Crystal record: RuInO4 (P21/c)

The starting structure is a calculated one from the Alexandria database (agm003749493).

How was it computed?
VASP relaxed the cell in r2SCAN, with PBE PAW potentials (O, Ru_pv, In_d), a 520 eV cutoff, Gaussian smearing of 0.1 eV. That geometry also served for mTASK (VASP). A copy was also relaxed with PBEsol (VASP) and the machine-learned potential MACE-MPA-0.

Computing times, on virtual CPUs of a shared Intel Xeon server
Method | k-points | One run
r2SCAN (VASP) | 6×6×6 | not given
PBEsol (VASP) | 6×6×6 | not given
mTASK (VASP) | 6×6×6 | not given
HSE06 (VASP) | 3×4×3 | not given
MACE-MPA-0 | n/a | under 1 s on 1 CPU
PBEsol+DMFT (w2dynamics) | 8×6×6 | 20 min on 8 CPUs
One run is the wall time to compute the 12-atom cell from scratch, at fixed geometry with those k-points, plus any analysis of its bands, orbitals and charges, which differs between methods. DMFT's k-points and times are for primitive cells, which can have fewer atoms, and one run covers its bands and all the iterations of its loop.

r2SCAN tends to overstate a metal's moments. r2SCAN often misses the gap of magnetic compounds like this one. mTASK is a more strongly nonlocal form of the meta-GGA TASK, made for the gaps of low-dimensional materials. The density of states is a broadened average over interpolated bands, and can be 20% or more from the value at the Fermi level itself. The spins were started parallel, and another order may lie lower.

Where are the atoms?
data_RuInO4
_symmetry_space_group_name_H-M 'P21/c'
_symmetry_Int_Tables_number 14
_cell_length_a 5.685
_cell_length_b 4.757
_cell_length_c 5.603
_cell_angle_alpha 90
_cell_angle_beta 110.56
_cell_angle_gamma 90
loop_
_atom_site_label
_atom_site_fract_x
_atom_site_fract_y
_atom_site_fract_z
O1 0.172 0.1655 0.3763
O2 0.6312 0.2855 0.3195
Ru1 0.5 0 0.5
In1 0 0 0

What is known of its stability?
At 0 K, MACE-MPA-0 finds no imaginary vibration in a supercell of 24 atoms.

What does the calculation predict?
Formation energy (eV/atom): r2SCAN gives −1.383
Spin moment per atom (μB): r2SCAN gives 0.48, PBEsol gives 0.15, mTASK gives 0.50
Volume per atom (Å³): r2SCAN gives 11.82, MACE-MPA-0 gives 12.13
Bulk modulus (GPa): MACE-MPA-0 gives 172
Density of states within 0.4 eV of E_F (states/eV per atom): r2SCAN gives 0.22, PBEsol gives 0.61, mTASK gives 0.14

It has no band gap in r2SCAN, and the states at the Fermi level are mainly Ru d and O p. Dynamical mean-field theory (PBEsol+DMFT in w2dynamics; U = 4.8 eV and J = 0.62 eV on Ru d; a static U of 8 eV on O p) describes the paramagnet at 600 K. Such results depend on U and J, and a gap is typically 0.6 eV off. The paramagnet is an insulator, whose states are 51% Ru d just below the gap and 77% just above. It has a gap of about 0.5 eV and unscreened d moments of up to 2.3 μB.